Relaxed structures: InAl2As2Sb

Films of InAl2As2Sb with (100) faces were cut to different thicknesses. Each has the bulk's composition, and bare surfaces. Indices refer to the conventional cell of the ordered crystal (I-4m2). The in-plane lattice was held at the bulk's, and all atoms relaxed.

InAl2As2Sb (I-4m2), relaxed in HSE06:
{"group": "I-4m2", "cell": {"a": 4.229, "c": 17.966}, "sites": [["Al", "4e", 0, 0, 0.3379], ["As", "4f", 0, 0.5, 0.0877], ["In", "2a", 0, 0, 0], ["Sb", "2d", 0, 0.5, 0.75]]}

InAl2As2Sb (I-4m2), relaxed in r2SCAN+D4+SOC:
{"group": "I-4m2", "cell": {"a": 4.215, "c": 17.908}, "sites": [["Al", "4e", 0, 0, 0.3381], ["As", "4f", 0, 0.5, 0.0878], ["In", "2a", 0, 0, 0], ["Sb", "2d", 0, 0.5, 0.75]]}

The (100) surface of InAl2As2Sb (I-4m2), 4.2 Å film, relaxed in HSE06:
12
Lattice="4.2291 0 0 0 17.9661 0 0 0 15.1136" pbc="T T F"
Sb 0 14.004 5.831
As 0 7.312 6.058
In 2.115 8.579 6.894
As 0 1.869 7.018
Al 0 11.803 7.23
Al 2.115 14.824 7.165
Al 2.115 2.82 7.884
Al 0 5.841 7.948
As 2.115 10.852 8.095
In 0 17.562 8.22
As 2.115 16.295 9.056
Sb 2.115 5.021 9.282

The (100) surface of InAl2As2Sb (I-4m2), 4.2 Å film, relaxed in PBEsol:
12
Lattice="4.2216 0 0 0 17.9029 0 0 0 15.1136" pbc="T T F"
Sb 0 13.978 5.839
As 0 7.291 6.02
In 2.111 8.536 6.899
As 0 1.86 7.014
Al 0 11.758 7.215
Al 2.111 14.762 7.204
Al 2.111 2.806 7.899
Al 0 5.81 7.909
As 2.111 10.811 8.099
In 0 17.488 8.215
As 2.111 16.243 9.093
Sb 2.111 5.026 9.275

The (100) surface of InAl2As2Sb (I-4m2), 4.2 Å film, relaxed in r2SCAN:
12
Lattice="4.2299 0 0 0 17.9715 0 0 0 15.1136" pbc="T T F"
Sb 0 14.02 5.846
As 0 7.309 6.04
In 2.115 8.574 6.876
As 0 1.864 7.044
Al 0 11.803 7.222
Al 2.115 14.837 7.179
Al 2.115 2.817 7.892
Al 0 5.851 7.935
As 2.115 10.85 8.069
In 0 17.56 8.238
As 2.115 16.295 9.074
Sb 2.115 5.034 9.268

The (100) surface of InAl2As2Sb (I-4m2), 4.2 Å film, relaxed in r2SCAN+D4+SOC:
12
Lattice="4.2149 0 0 0 17.9078 0 0 0 15.1136" pbc="T T F"
Sb 0 13.953 5.827
As 0 7.287 6.063
In 2.107 8.551 6.91
As 0 1.866 7
Al 0 11.765 7.247
Al 2.107 14.778 7.161
Al 2.107 2.811 7.866
Al 0 5.824 7.953
As 2.107 10.82 8.114
In 0 17.505 8.204
As 2.107 16.241 9.051
Sb 2.107 4.999 9.286

The (100) surface of InAl2As2Sb (I-4m2), 6.3 Å film, relaxed in HSE06:
18
Lattice="4.2291 0 0 0 17.9661 0 0 0 17.2272" pbc="T T F"
Sb 0 13.463 6.194
As 0 1.526 6.25
As 0 7.396 6.348
Al 2.115 2.673 6.867
In 2.115 8.803 6.897
Al 2.115 14.793 6.962
In 0 0.253 8.614
Sb 2.115 4.685 8.614
Al 0 6.333 8.614
As 2.115 10.823 8.614
Al 0 12.218 8.614
As 2.115 16.599 8.614
In 2.115 8.803 10.33
Al 2.115 14.793 10.265
Al 2.115 2.673 10.36
As 0 7.396 10.879
As 0 1.526 10.977
Sb 0 13.463 11.033

The (100) surface of InAl2As2Sb (I-4m2), 6.3 Å film, relaxed in PBEsol:
18
Lattice="4.2216 0 0 0 17.9029 0 0 0 17.2272" pbc="T T F"
As 0 1.506 6.243
Sb 0 13.404 6.185
As 0 7.364 6.339
Al 2.111 2.652 6.89
In 2.111 8.767 6.917
Al 2.111 14.73 6.984
In 0 0.276 8.614
Sb 2.111 4.685 8.614
Al 0 6.339 8.614
As 2.111 10.799 8.614
Al 0 12.197 8.614
As 2.111 16.557 8.614
Al 2.111 14.73 10.243
Al 2.111 2.652 10.337
In 2.111 8.767 10.311
As 0 7.364 10.889
As 0 1.506 10.984
Sb 0 13.404 11.042

The (100) surface of InAl2As2Sb (I-4m2), 6.3 Å film, relaxed in r2SCAN:
18
Lattice="4.2299 0 0 0 17.9715 0 0 0 17.2272" pbc="T T F"
As 0 1.524 6.248
Sb 0 13.472 6.19
As 0 7.396 6.351
Al 2.115 2.668 6.858
In 2.115 8.806 6.897
Al 2.115 14.805 6.955
In 0 0.254 8.614
Sb 2.115 4.679 8.614
Al 0 6.332 8.614
As 2.115 10.832 8.614
Al 0 12.223 8.614
As 2.115 16.601 8.614
In 2.115 8.806 10.331
Al 2.115 14.805 10.272
Al 2.115 2.668 10.369
As 0 7.396 10.876
As 0 1.524 10.979
Sb 0 13.472 11.037

The (100) surface of InAl2As2Sb (I-4m2), 6.3 Å film, relaxed in r2SCAN+D4+SOC:
18
Lattice="4.2149 0 0 0 17.9078 0 0 0 17.2272" pbc="T T F"
As 0 1.514 6.246
Sb 0 13.42 6.188
As 0 7.367 6.351
Al 2.107 2.659 6.856
In 2.107 8.779 6.897
Al 2.107 14.754 6.955
In 0 0.258 8.614
Sb 2.107 4.66 8.614
Al 0 6.312 8.614
As 2.107 10.795 8.614
Al 0 12.185 8.614
As 2.107 16.543 8.614
In 2.107 8.779 10.33
Al 2.107 14.754 10.272
Al 2.107 2.659 10.371
As 0 7.367 10.876
As 0 1.514 10.982
Sb 0 13.42 11.039

The (100) surface of InAl2As2Sb (I-4m2), 8.5 Å film, relaxed in HSE06:
24
Lattice="4.2291 0 0 0 17.9661 0 0 0 19.3408" pbc="T T F"
As 0 7.405 6.237
Sb 0 13.576 6.221
As 0 1.418 6.254
Al 2.115 2.544 6.914
In 2.115 8.727 6.973
Al 2.115 14.771 7.205
Al 0 6.194 8.377
Al 0 12.123 8.468
In 0 0.158 8.587
Sb 2.115 4.588 8.58
As 2.115 10.765 8.6
As 2.115 16.544 8.863
As 0 7.561 10.478
As 0 1.782 10.741
In 2.115 9.141 10.754
Sb 0 13.571 10.761
Al 2.115 3.14 10.872
Al 2.115 15.177 10.964
Al 0 5.788 12.136
Al 0 11.527 12.427
In 0 17.71 12.368
Sb 2.115 4.593 13.12
As 2.115 10.401 13.086
As 2.115 16.388 13.104

The (100) surface of InAl2As2Sb (I-4m2), 8.5 Å film, relaxed in PBEsol:
24
Lattice="4.2216 0 0 0 17.9029 0 0 0 19.3408" pbc="T T F"
As 0 7.383 6.217
Sb 0 13.538 6.214
As 0 1.377 6.26
Al 2.111 2.503 6.944
In 2.111 8.691 6.995
Al 2.111 14.71 7.244
Al 0 6.182 8.359
Al 0 12.1 8.464
In 0 0.165 8.61
Sb 2.111 4.575 8.578
As 2.111 10.745 8.596
As 2.111 16.496 8.89
As 0 7.544 10.451
As 0 1.793 10.744
In 2.111 9.117 10.731
Sb 0 13.527 10.763
Al 2.111 3.149 10.876
Al 2.111 15.134 10.981
Al 0 5.759 12.097
In 0 17.642 12.346
Al 0 11.455 12.397
Sb 2.111 4.587 13.127
As 2.111 10.329 13.08
As 2.111 16.335 13.123

The (100) surface of InAl2As2Sb (I-4m2), 8.5 Å film, relaxed in r2SCAN:
24
Lattice="4.2299 0 0 0 17.9715 0 0 0 19.3408" pbc="T T F"
As 0 7.41 6.234
Sb 0 13.591 6.224
As 0 1.398 6.261
Al 2.115 2.528 6.901
In 2.115 8.734 6.964
Al 2.115 14.796 7.195
Al 0 6.193 8.368
Al 0 12.133 8.473
In 0 0.157 8.604
Sb 2.115 4.581 8.559
As 2.115 10.777 8.589
As 2.115 16.545 8.873
As 0 7.56 10.468
In 2.115 9.143 10.736
As 0 1.791 10.752
Sb 0 13.567 10.782
Al 2.115 3.147 10.868
Al 2.115 15.179 10.973
Al 0 5.81 12.145
Al 0 11.513 12.44
In 0 17.72 12.377
Sb 2.115 4.606 13.117
As 2.115 10.384 13.08
As 2.115 16.395 13.107

The (100) surface of InAl2As2Sb (I-4m2), 8.5 Å film, relaxed in r2SCAN+D4+SOC:
24
Lattice="4.2149 0 0 0 17.9078 0 0 0 19.3408" pbc="T T F"
As 0 7.382 6.234
Sb 0 13.542 6.223
As 0 1.389 6.26
Al 2.107 2.518 6.903
In 2.107 8.706 6.968
Al 2.107 14.744 7.2
Al 0 6.172 8.367
Al 0 12.092 8.473
In 0 0.159 8.604
Sb 2.107 4.563 8.563
As 2.107 10.74 8.594
As 2.107 16.487 8.877
As 0 7.533 10.463
As 0 1.786 10.747
In 2.107 9.113 10.737
Sb 0 13.517 10.777
Al 2.107 3.138 10.868
Al 2.107 15.126 10.974
Al 0 5.79 12.141
Al 0 11.472 12.438
In 0 17.659 12.372
Sb 2.107 4.588 13.118
As 2.107 10.343 13.081
As 2.107 16.335 13.107

The (100) surface of InAl2As2Sb (I-4m2), 10.6 Å film, relaxed in HSE06:
30
Lattice="4.2291 0 0 0 17.9661 0 0 0 21.4543" pbc="T T F"
As 0 1.476 6.233
Sb 0 13.456 6.17
As 0 7.32 6.396
Al 2.115 2.593 6.892
In 2.115 8.673 7.018
Al 2.115 14.694 7.088
In 0 0.137 8.529
Al 0 12.09 8.477
Sb 2.115 4.597 8.598
Al 0 6.199 8.595
As 2.115 10.743 8.589
As 2.115 16.528 8.675
As 0 1.643 10.727
Al 2.115 2.995 10.727
As 0 7.522 10.727
In 2.115 9.148 10.727
Sb 0 13.554 10.727
Al 2.115 15.161 10.727
As 2.115 16.528 12.78
In 0 0.137 12.925
Sb 2.115 4.597 12.856
Al 0 6.199 12.859
As 2.115 10.743 12.865
Al 0 12.09 12.977
In 2.115 8.673 14.437
Al 2.115 14.694 14.366
Al 2.115 2.593 14.563
As 0 7.32 15.058
As 0 1.476 15.221
Sb 0 13.456 15.285

The (100) surface of InAl2As2Sb (I-4m2), 10.6 Å film, relaxed in PBEsol:
30
Lattice="4.2216 0 0 0 17.9029 0 0 0 21.4543" pbc="T T F"
As 0 1.453 6.234
Sb 0 13.398 6.162
As 0 7.288 6.398
Al 2.111 2.564 6.92
In 2.111 8.632 7.053
Al 2.111 14.618 7.121
In 0 0.145 8.536
Al 0 12.058 8.478
Sb 2.111 4.59 8.601
Al 0 6.192 8.604
As 2.111 10.718 8.596
As 2.111 16.479 8.675
As 0 1.641 10.727
Al 2.111 2.987 10.727
As 0 7.508 10.727
In 2.111 9.127 10.727
Sb 0 13.512 10.727
Al 2.111 15.121 10.727
As 2.111 16.479 12.779
In 0 0.145 12.918
Sb 2.111 4.59 12.854
Al 0 6.192 12.85
As 2.111 10.718 12.859
Al 0 12.058 12.976
Al 2.111 14.618 14.333
In 2.111 8.632 14.402
Al 2.111 2.564 14.534
As 0 7.288 15.057
As 0 1.453 15.22
Sb 0 13.398 15.292

The (100) surface of InAl2As2Sb (I-4m2), 10.6 Å film, relaxed in r2SCAN:
30
Lattice="4.2299 0 0 0 17.9715 0 0 0 21.4543" pbc="T T F"
As 0 1.474 6.235
Sb 0 13.464 6.163
As 0 7.32 6.399
Al 2.115 2.588 6.883
In 2.115 8.676 7.016
Al 2.115 14.707 7.074
In 0 0.136 8.531
Al 0 12.094 8.475
Sb 2.115 4.594 8.593
Al 0 6.201 8.597
As 2.115 10.751 8.587
As 2.115 16.529 8.672
As 0 1.645 10.727
Al 2.115 2.992 10.727
As 0 7.524 10.727
In 2.115 9.154 10.727
Sb 0 13.558 10.727
Al 2.115 15.168 10.727
As 2.115 16.529 12.782
In 0 0.136 12.923
Sb 2.115 4.594 12.862
Al 0 6.201 12.857
As 2.115 10.751 12.868
Al 0 12.094 12.98
In 2.115 8.676 14.439
Al 2.115 14.707 14.38
Al 2.115 2.588 14.571
As 0 7.32 15.055
As 0 1.474 15.22
Sb 0 13.464 15.291

The (100) surface of InAl2As2Sb (I-4m2), 10.6 Å film, relaxed in r2SCAN+D4+SOC:
30
Lattice="4.2149 0 0 0 17.9078 0 0 0 21.4543" pbc="T T F"
As 0 1.465 6.237
Sb 0 13.412 6.167
As 0 7.291 6.403
Al 2.107 2.579 6.888
In 2.107 8.648 7.022
Al 2.107 14.654 7.082
In 0 0.138 8.535
Al 0 12.053 8.48
Sb 2.107 4.577 8.599
Al 0 6.181 8.602
As 2.107 10.714 8.595
As 2.107 16.471 8.677
As 0 1.64 10.727
Al 2.107 2.981 10.727
As 0 7.497 10.727
In 2.107 9.122 10.727
Sb 0 13.51 10.727
Al 2.107 15.116 10.727
As 2.107 16.471 12.777
In 0 0.138 12.919
Sb 2.107 4.577 12.855
Al 0 6.181 12.853
As 2.107 10.714 12.86
Al 0 12.053 12.975
In 2.107 8.648 14.432
Al 2.107 14.654 14.373
Al 2.107 2.579 14.567
As 0 7.291 15.051
As 0 1.465 15.217
Sb 0 13.412 15.287
